Relaxed structures: Cu2MnZrS4

In Cu2MnZrS4, one Cu atom in 8 was replaced by Mg, Zn or Cd. All runs used one cell of 32 atoms, in which the atoms and the lattice relaxed.

Mg substituting for Cu in Cu2MnZrS4 (Fmm2), 1 in 8, spin-polarized, relaxed in PBEsol:
32
Lattice="-5.4128 5.388 0.0961 8.0514 2.7208 5.2005 2.779 8.06 -5.2935" pbc="T T T"
S 1.502 9.532 -3.866
S -1.454 12.037 -3.85
Cu 0.127 8.019 -2.946
Cu 2.71 10.946 -2.573
Mg 0.084 13.539 -2.637
Cu -2.585 10.631 -2.404
S 1.353 6.662 -1.478
S -0.995 9.394 -1.394
S 3.994 9.511 -1.338
S 1.595 12.322 -1.167
Zr 2.491 2.915 -0.426
Mn -0.02 5.48 0.005
Mn 10.413 10.597 -0.01
Mn 5.411 10.822 0.009
Mn 0.18 10.862 -0.007
Zr 2.641 8.036 0.066
Zr 8.442 8.353 0.309
S -1.441 6.951 1.164
S 1.284 4.072 1.333
S 4.18 6.675 1.326
S 6.564 9.411 1.436
S 1.346 9.502 1.494
S 4.13 11.914 1.614
Cu 2.699 5.42 2.473
Cu -0.065 8.085 2.599
Cu 8.15 5.264 2.814
Cu 5.316 8.043 2.761
S 1.297 6.683 3.734
S 3.908 3.95 3.756
S 6.792 6.742 3.874
S 3.864 9.117 4.088
Zr 5.268 5.374 5.175

Mg substituting for Cu in Cu2MnZrS4 (Fmm2), 1 in 8, spin-polarized, relaxed in HSE06:
32
Lattice="-5.5982 5.6024 0.0121 8.2906 2.7075 5.4052 2.7453 8.3371 -5.4875" pbc="T T T"
S 1.332 9.759 -4.069
S -1.463 12.469 -4.094
Cu -0.061 8.353 -2.833
Cu 2.663 11.204 -2.806
Cu 2.75 5.538 -2.722
Mg -0.014 13.917 -2.737
S 1.356 6.985 -1.48
S -1.387 9.781 -1.466
S 4.047 9.759 -1.468
S 1.505 12.635 -1.365
Mn -0.01 5.554 -0.066
Zr -2.873 8.378 -0.148
Mn 10.747 10.804 -0.062
Mn 0.034 11.202 -0.066
Zr 2.706 8.332 0.01
Mn 5.481 11.135 -0.011
Zr 8.492 8.499 0.243
S 1.365 4.113 1.32
S 4.14 6.92 1.338
S -1.427 7.03 1.297
S 1.326 9.739 1.398
S 6.744 9.696 1.448
S 4.09 12.386 1.501
Cu 2.746 5.518 2.586
Cu 5.553 2.756 2.707
Cu 8.303 5.427 2.81
Cu 5.4 8.305 2.764
S 1.284 6.83 3.817
S 4.09 4.109 3.933
S 6.853 6.883 3.951
S 3.967 9.556 4.094
Zr 5.501 5.459 5.365

Zn substituting for Cu in Cu2MnZrS4 (Fmm2), 1 in 8, spin-polarized, relaxed in PBEsol:
32
Lattice="-5.3875 5.3827 0.0008 8.0767 2.6876 5.3781 2.691 8.0705 -5.3802" pbc="T T T"
S 1.39 9.357 -3.958
S -1.399 12.113 -3.971
Cu 2.691 5.381 -2.65
Cu -0.002 8.061 -2.718
Zn 5.383 8.07 -2.691
Cu 2.689 10.762 -2.747
S 1.299 6.698 -1.435
S -1.275 9.463 -1.449
S 4.031 9.468 -1.41
S 1.348 12.056 -1.408
Zr 2.676 2.737 -0.04
Mn 0.002 5.379 -0.028
Mn 5.38 5.37 0.01
Mn 5.387 10.77 0.009
Zr 2.645 8.058 0.05
Zr 8.122 8.083 0.05
S 1.298 4.093 1.421
S -1.3 6.721 1.408
S 4.088 6.689 1.431
S 6.677 9.449 1.432
S 1.281 9.47 1.47
S 4.097 12.051 1.469
Cu 5.384 2.687 2.729
Cu 2.691 5.39 2.66
Cu 8.077 5.378 2.714
Cu 5.382 8.069 2.693
S 3.964 3.989 3.93
S 1.389 6.752 3.942
S 6.762 6.767 3.945
S 4.003 9.371 3.947
Zr 5.4 5.334 5.34
Mn 2.683 8.072 5.351

Cd substituting for Cu in Cu2MnZrS4 (Fmm2), 1 in 8, spin-polarized, relaxed in PBEsol:
32
Lattice="-5.4417 5.3833 0.0382 8.1212 2.6878 5.2327 2.7647 8.0811 -5.3298" pbc="T T T"
S -1.546 11.958 -4.053
S 1.518 9.548 -3.875
Cu 0.102 8.046 -3.006
Cd 0.081 13.405 -2.78
Cu 2.77 10.914 -2.578
Cu -2.678 10.617 -2.533
S 1.348 6.706 -1.536
S -1.058 9.437 -1.485
S 4.023 9.476 -1.353
S -1.336 4.098 -1.347
S 1.631 12.266 -1.178
Zr -2.83 8.226 -0.291
Mn 0.023 5.479 -0.054
Zr 2.659 8.015 0.045
Mn 10.442 10.615 -0.047
Mn 0.194 10.799 -0.047
Mn 5.417 10.823 -0.023
Zr 8.502 8.357 0.3
S -1.32 6.959 1.199
S 1.267 4.037 1.296
S 4.247 6.695 1.299
S 6.607 9.429 1.392
S 1.346 9.459 1.48
S 4.081 11.878 1.559
Cu 2.715 5.424 2.317
Cu 5.409 2.75 2.738
Cu 5.35 8.098 2.727
Cu 8.136 5.27 2.881
S 3.844 3.998 3.749
S 1.355 6.628 3.69
S 3.892 9.142 4.07
Zr 5.388 5.255 5.144

Cd substituting for Cu in Cu2MnZrS4 (Fmm2), 1 in 8, spin-polarized, relaxed in HSE06:
32
Lattice="-5.6131 5.6157 0.0062 8.3179 2.7118 5.4166 2.7473 8.3574 -5.491" pbc="T T T"
S 1.327 9.798 -4.08
S -1.539 12.448 -4.148
Cu -0.06 8.374 -2.853
Cu 2.683 11.227 -2.826
Cu 2.739 5.527 -2.7
Cd -0.006 13.923 -2.744
S 1.366 7.015 -1.492
S -1.384 9.808 -1.474
S 4.017 9.814 -1.432
S 1.562 12.615 -1.314
Zr -2.884 8.41 -0.167
Mn 0 5.575 -0.086
Mn 10.758 10.849 -0.075
Zr 2.709 8.343 0.025
Mn 0.036 11.206 -0.048
Mn 5.489 11.17 0.003
Zr 8.528 8.527 0.267
S 1.37 4.132 1.312
S 4.16 6.933 1.341
S -1.384 7.098 1.253
S 6.764 9.725 1.448
S 1.341 9.758 1.417
S 4.088 12.407 1.52
Cu 2.759 5.53 2.586
Cu 5.583 2.771 2.735
Cu 8.319 5.437 2.846
Cu 5.419 8.327 2.76
S 1.287 6.835 3.818
S 4.095 4.11 3.934
S 6.867 6.91 3.962
S 3.988 9.576 4.099
Zr 5.514 5.464 5.353
